Orthorhombic Ta2Nb2WC5 from first principles

This crystal was built from Ta2Nb2MoC5 (Imm2; itself made from TaC by substitution) by replacing Mo by W.

PBE: plane-wave DFT (VASP), gave the structure
PET-OMat-S: machine-learned potential, relaxed for itself

Computing times, on virtual CPUs of a shared server
Method | k-points | One run
PBE (VASP) | 10×10×10 | 3.6 min on 6 CPUs
r2SCAN+rVV10 (VASP) | 10×10×10 | 6.7 min on 8 CPUs
PET-OMat-S | n/a | under 1 s on 1 CPU
One run is the wall time to compute the 10-atom cell from scratch, at fixed geometry with those k-points, plus any analysis of its bands, orbitals and charges, which differs between methods.

A machine-learned potential finds that this structure, once disturbed, distorts and gains at least 6 meV per atom. The density of states is a broadened average over interpolated bands, and can be 20% or more from the value at the Fermi level itself. The formation energy's elemental references include diamond-cubic C.

The crystal is orthorhombic (Imm2). Its primitive cell in POSCAR format:
Ta2Nb2WC5
1.0
-3.1525 0 0
0 4.4538 0
1.5763 -2.2269 -7.8939
C Nb W Ta
5 2 1 2
Direct
0.9995 0.4995 0.9989
0.6024 0.1024 0.2048
0.2004 0.7004 0.4008
0.7989 0.2989 0.5979
0.399 0.899 0.7979
0.0005 0.0005 0.001
0.5999 0.5999 0.1998
0.1997 0.1997 0.3994
0.7993 0.7993 0.5987
0.4005 0.4005 0.8009

Method | Formation energy (eV/atom) | Volume per atom (Å³) | Bulk modulus (GPa) | Density of states at E_F (states/eV per atom)
PBE | −0.466 | 11.08 | n/a | 0.40
PET-OMat-S | −0.414 | 11.16 | 315 | n/a

It has no band gap in PBE, and the states at the Fermi level are mainly Nb d, W d and Ta d.

At 0 K, PET-OMat-S finds it unstable, with imaginary vibration in a supercell of 80 atoms (down to 115i cm⁻¹).